Relaxed structures: RuNi3Co2

In RuNi3Co2, every Ni atom was replaced by Al, Rh, Pd or Ag. Each began in the structure of RuNi3Co2, and the atoms and the lattice relaxed within its symmetry.

RuNi3Co2 (P3m1), spin-polarized, relaxed in r2SCAN (VASP):
{"group": "P3m1", "cell": {"a": 2.533, "c": 12.253}, "sites": [["Co", "1b", "1/3", "2/3", 0.5086], ["Co", "1c", "2/3", "1/3", 0.6713], ["Ni", "1a", 0, 0, 0.8336], ["Ni", "1b", "1/3", "2/3", 0.9958], ["Ni", "1c", "2/3", "1/3", 0.1582], ["Ru", "1a", 0, 0, 0.3325]]}

RuAl3Co2 (P3m1), spin-polarized, relaxed in PBEsol (VASP):
{"group": "P3m1", "cell": {"a": 2.713, "c": 12.547}, "sites": [["Al", "1a", 0, 0, 0.8069], ["Al", "1b", "1/3", "2/3", 0.9965], ["Al", "1c", "2/3", "1/3", 0.1855], ["Co", "1b", "1/3", "2/3", 0.5078], ["Co", "1c", "2/3", "1/3", 0.6551], ["Ru", "1a", 0, 0, 0.3482]]}

RuRh3Co2 (P3m1), spin-polarized, relaxed in PBEsol (VASP):
{"group": "P3m1", "cell": {"a": 2.627, "c": 12.633}, "sites": [["Co", "1b", "1/3", "2/3", 0.5074], ["Co", "1c", "2/3", "1/3", 0.6578], ["Rh", "1a", 0, 0, 0.8212], ["Rh", "1b", "1/3", "2/3", 0.9965], ["Rh", "1c", "2/3", "1/3", 0.1726], ["Ru", "1a", 0, 0, 0.3445]]}

RuPd3Co2 (P3m1), spin-polarized, relaxed in PBEsol (VASP):
{"group": "P3m1", "cell": {"a": 2.655, "c": 12.854}, "sites": [["Co", "1b", "1/3", "2/3", 0.5062], ["Co", "1c", "2/3", "1/3", 0.6533], ["Pd", "1a", 0, 0, 0.8156], ["Pd", "1b", "1/3", "2/3", 0.9965], ["Pd", "1c", "2/3", "1/3", 0.1772], ["Ru", "1a", 0, 0, 0.3511]]}

RuAg3Co2 (P3m1), spin-polarized, relaxed in PBEsol (VASP):
{"group": "P3m1", "cell": {"a": 2.701, "c": 13.333}, "sites": [["Ag", "1a", 0, 0, 0.8123], ["Ag", "1b", "1/3", "2/3", 0.9964], ["Ag", "1c", "2/3", "1/3", 0.18], ["Co", "1b", "1/3", "2/3", 0.5069], ["Co", "1c", "2/3", "1/3", 0.6448], ["Ru", "1a", 0, 0, 0.3595]]}

RuAg3Co2 (P3m1), held on the lattice of RuNi3Co2, spin-polarized, relaxed in r2SCAN (VASP):
{"group": "P3m1", "cell": {"a": 2.533, "c": 12.254}, "sites": [["Ag", "1a", 0, 0, 0.8147], ["Ag", "1b", "1/3", "2/3", 0.9951], ["Ag", "1c", "2/3", "1/3", 0.1753], ["Co", "1b", "1/3", "2/3", 0.5098], ["Co", "1c", "2/3", "1/3", 0.6497], ["Ru", "1a", 0, 0, 0.3554]]}

RuAg3Co2 (P3m1), held on the lattice of RuNi3Co2, spin-polarized, relaxed in PBEsol (VASP):
{"group": "P3m1", "cell": {"a": 2.514, "c": 12.068}, "sites": [["Ag", "1a", 0, 0, 0.8145], ["Ag", "1b", "1/3", "2/3", 0.9949], ["Ag", "1c", "2/3", "1/3", 0.1753], ["Co", "1b", "1/3", "2/3", 0.5095], ["Co", "1c", "2/3", "1/3", 0.6501], ["Ru", "1a", 0, 0, 0.3557]]}
